Relaxed structures: Ba3P2S8

In Ba3P2S8, a fraction x of the P atoms was replaced by As. Every composition used one cell of 13 atoms with 2 of these sites, and the atoms and the lattice relaxed.

Ba3P2S8 (P-3m1), unstable to distortion according to a learned potential, relaxed in r2SCAN (VASP):
{"group": "P-3m1", "cell": {"a": 6.674, "c": 8.713}, "sites": [["Ba", "1a", 0, 0, 0], ["Ba", "2d", "1/3", "2/3", 0.3677], ["P", "2d", "1/3", "2/3", 0.783], ["S", "2d", "1/3", "2/3", 0.0132], ["S", "6i", 0.1703, 0.3406, 0.693]]}

Ba3P2S8 (P-3m1), unstable to distortion according to a learned potential, relaxed in PBEsol (GPAW):
{"group": "P-3m1", "cell": {"a": 6.566, "c": 8.624}, "sites": [["Ba", "1a", 0, 0, 0], ["Ba", "2d", "1/3", "2/3", 0.3701], ["P", "2d", "1/3", "2/3", 0.7828], ["S", "2d", "1/3", "2/3", 0.0168], ["S", "6i", 0.167, 0.334, 0.6908]]}

Ba3P2S8 (P-3m1), unstable to distortion according to a learned potential, relaxed in LDA (Quantum ESPRESSO):
{"group": "P-3m1", "cell": {"a": 6.476, "c": 8.525}, "sites": [["Ba", "1a", 0, 0, 0], ["Ba", "2d", "1/3", "2/3", 0.3704], ["P", "2d", "1/3", "2/3", 0.7826], ["S", "2d", "1/3", "2/3", 0.0183], ["S", "6i", 0.1658, 0.3315, 0.6903]]}

Ba3P2S8 (P-3m1), unstable to distortion according to a learned potential, relaxed in PBEsol+D3(BJ) (SIESTA):
{"group": "P-3m1", "cell": {"a": 6.463, "c": 8.534}, "sites": [["Ba", "1a", 0, 0, 0], ["Ba", "2d", "1/3", "2/3", 0.3715], ["P", "2d", "1/3", "2/3", 0.7827], ["S", "2d", "1/3", "2/3", 0.0203], ["S", "6i", 0.1639, 0.3278, 0.6884]]}

Ba3AsPS8 (P3m1), unstable to distortion according to a learned potential, relaxed in PBEsol (GPAW):
{"group": "P3m1", "cell": {"a": 6.618, "c": 8.684}, "sites": [["As", "1b", "1/3", "2/3", 0.7858], ["Ba", "1a", 0, 0, 0.0019], ["Ba", "1b", "1/3", "2/3", 0.3746], ["Ba", "1c", "2/3", "1/3", 0.6272], ["P", "1c", "2/3", "1/3", 0.2157], ["S", "1b", "1/3", "2/3", 0.0317], ["S", "1c", "2/3", "1/3", 0.9823], ["S", "3d", 0.1597, 0.3193, 0.6861], ["S", "3d", 0.3364, 0.1682, 0.3076]]}

Ba3AsPS8 (P3m1), unstable to distortion according to a learned potential, relaxed in LDA (Quantum ESPRESSO):
{"group": "P3m1", "cell": {"a": 6.529, "c": 8.585}, "sites": [["As", "1b", "1/3", "2/3", 0.7858], ["Ba", "1a", 0, 0, 0.0018], ["Ba", "1b", "1/3", "2/3", 0.3755], ["Ba", "1c", "2/3", "1/3", 0.6272], ["P", "1c", "2/3", "1/3", 0.2158], ["S", "1b", "1/3", "2/3", 0.0337], ["S", "1c", "2/3", "1/3", 0.9808], ["S", "3d", 0.1581, 0.3161, 0.6851], ["S", "3d", 0.334, 0.167, 0.308]]}

Ba3AsPS8 (P3m1), unstable to distortion according to a learned potential, relaxed in PBEsol+D3(BJ) (SIESTA):
{"group": "P3m1", "cell": {"a": 6.521, "c": 8.599}, "sites": [["As", "1b", "1/3", "2/3", 0.787], ["Ba", "1a", 0, 0, 0.0018], ["Ba", "1b", "1/3", "2/3", 0.3778], ["Ba", "1c", "2/3", "1/3", 0.6254], ["P", "1c", "2/3", "1/3", 0.2155], ["S", "1b", "1/3", "2/3", 0.0371], ["S", "1c", "2/3", "1/3", 0.9785], ["S", "3d", 0.1562, 0.3125, 0.6827], ["S", "3d", 0.3304, 0.1652, 0.3096]]}

Ba3As2S8 (P-3m1), unstable to distortion according to a learned potential, relaxed in PBEsol (GPAW):
{"group": "P-3m1", "cell": {"a": 6.666, "c": 8.74}, "sites": [["As", "2d", "1/3", "2/3", 0.7876], ["Ba", "1a", 0, 0, 0], ["Ba", "2d", "1/3", "2/3", 0.377], ["S", "2d", "1/3", "2/3", 0.033], ["S", "6i", 0.1609, 0.3217, 0.6879]]}

Ba3As2S8 (P-3m1), unstable to distortion according to a learned potential, relaxed in PBEsol+D3(BJ) (SIESTA):
{"group": "P-3m1", "cell": {"a": 6.572, "c": 8.662}, "sites": [["As", "2d", "1/3", "2/3", 0.7888], ["Ba", "1a", 0, 0, 0], ["Ba", "2d", "1/3", "2/3", 0.3804], ["S", "2d", "1/3", "2/3", 0.0386], ["S", "6i", 0.1574, 0.3148, 0.6848]]}
